Relaxed structures: Zr3CoAl3Sn2

Films of Zr3CoAl3Sn2 with (10-10) faces were cut to different thicknesses. Each has the bulk's composition, and bare surfaces. Indices refer to the conventional cell of the ordered crystal (P-62m). The in-plane lattice was held at the bulk's, and all atoms relaxed.

Zr3CoAl3Sn2 (P-62m), spin-polarized, relaxed in PBEsol:
{"group": "P-62m", "cell": {"a": 6.979, "c": 3.951}, "sites": [["Al", "3g", 0, 0.2243, 0.5], ["Co", "1a", 0, 0, 0], ["Sn", "2d", "1/3", "2/3", 0.5], ["Zr", "3f", 0, 0.6294, 0]]}

The (10-10) surface of Zr3CoAl3Sn2 (P-62m), 6.0 Å film, spin-polarized, relaxed in r2SCAN:
9
Lattice="7.0204 0 0 0 3.997 0 0 0 17.4785" pbc="T T F"
Zr 2.226 0 6.622
Sn 0.034 1.999 6.566
Al 4.273 1.999 7.384
Co 3.487 0 8.739
Zr 6.191 0 8.739
Al 1.829 1.999 8.739
Al 4.273 1.999 10.094
Zr 2.226 0 10.857
Sn 0.034 1.999 10.912

The (10-10) surface of Zr3CoAl3Sn2 (P-62m), 6.0 Å film, spin-polarized, relaxed in PBEsol:
9
Lattice="6.9793 0 0 0 3.9514 0 0 0 17.4785" pbc="T T F"
Zr 2.209 0 6.628
Sn 0.03 1.976 6.571
Al 4.258 1.976 7.38
Co 3.457 0 8.739
Zr 6.171 0 8.739
Al 1.806 1.976 8.739
Al 4.258 1.976 10.098
Zr 2.209 0 10.85
Sn 0.03 1.976 10.907

The (10-10) surface of Zr3CoAl3Sn2 (P-62m), 12.1 Å film, spin-polarized, relaxed in r2SCAN:
18
Lattice="7.0204 0 0 0 3.997 0 0 0 23.5228" pbc="T T F"
Sn 0.08 1.999 6.531
Zr 2.264 0 6.663
Al 4.306 1.999 7.367
Zr 6.166 0 8.654
Al 1.878 1.999 8.746
Co 3.5 0 8.797
Al 4.272 1.999 10.065
Sn 6.978 1.999 10.735
Zr 2.148 0 11.007
Zr 5.658 0 12.515
Sn 3.468 1.999 12.788
Al 0.762 1.999 13.457
Co 7.01 0 14.726
Al 5.388 1.999 14.776
Zr 2.655 0 14.869
Al 0.796 1.999 16.156
Zr 5.775 0 16.86
Sn 3.59 1.999 16.992

The (10-10) surface of Zr3CoAl3Sn2 (P-62m), 12.1 Å film, spin-polarized, relaxed in PBEsol:
18
Lattice="6.9793 0 0 0 3.9514 0 0 0 23.5228" pbc="T T F"
Sn 0.069 1.976 6.549
Zr 2.239 0 6.696
Al 4.28 1.976 7.373
Zr 6.146 0 8.672
Co 3.489 0 8.814
Al 1.862 1.976 8.759
Al 4.262 1.976 10.083
Sn 6.931 1.976 10.747
Zr 2.13 0 11.006
Zr 5.619 0 12.517
Sn 3.442 1.976 12.776
Al 0.772 1.976 13.439
Co -0.001 0 14.709
Al 5.351 1.976 14.764
Zr 2.656 0 14.851
Al 0.79 1.976 16.15
Zr 5.729 0 16.827
Sn 3.558 1.976 16.973

The (10-10) surface of Zr3CoAl3Sn2 (P-62m), 18.1 Å film, spin-polarized, relaxed in r2SCAN:
27
Lattice="7.0204 0 0 0 3.997 0 0 0 29.567" pbc="T T F"
Sn 0.081 1.999 6.515
Zr 2.263 0 6.633
Al 4.31 1.999 7.337
Zr 6.166 0 8.635
Al 1.885 1.999 8.723
Co 3.505 0 8.761
Al 4.282 1.999 10.034
Sn 6.991 1.999 10.724
Zr 2.173 0 10.983
Zr 5.702 0 12.541
Sn 3.497 1.999 12.759
Al 0.772 1.999 13.421
Zr 2.591 0 14.784
Co 7.007 0 14.784
Al 5.434 1.999 14.784
Al 0.772 1.999 16.146
Sn 3.497 1.999 16.808
Zr 5.702 0 17.026
Zr 2.173 0 18.584
Sn 6.991 1.999 18.843
Al 4.282 1.999 19.533
Co 3.505 0 20.806
Al 1.885 1.999 20.844
Zr 6.166 0 20.932
Al 4.31 1.999 22.23
Zr 2.263 0 22.934
Sn 0.081 1.999 23.052

The (10-10) surface of Zr3CoAl3Sn2 (P-62m), 18.1 Å film, spin-polarized, relaxed in PBEsol:
27
Lattice="6.9793 0 0 0 3.9514 0 0 0 29.567" pbc="T T F"
Sn 0.07 1.976 6.554
Zr 2.24 0 6.685
Al 4.284 1.976 7.369
Zr 6.147 0 8.677
Co 3.49 0 8.801
Al 1.87 1.976 8.755
Al 4.271 1.976 10.08
Sn 6.952 1.976 10.752
Zr 2.159 0 11.01
Zr 5.66 0 12.544
Sn 3.472 1.976 12.771
Al 0.767 1.976 13.429
Zr 2.58 0 14.784
Co 6.967 0 14.784
Al 5.399 1.976 14.784
Al 0.767 1.976 16.138
Sn 3.472 1.976 16.796
Zr 5.66 0 17.023
Zr 2.159 0 18.557
Sn 6.952 1.976 18.815
Al 4.271 1.976 19.487
Co 3.49 0 20.766
Al 1.87 1.976 20.812
Zr 6.147 0 20.89
Al 4.284 1.976 22.198
Zr 2.24 0 22.882
Sn 0.07 1.976 23.013
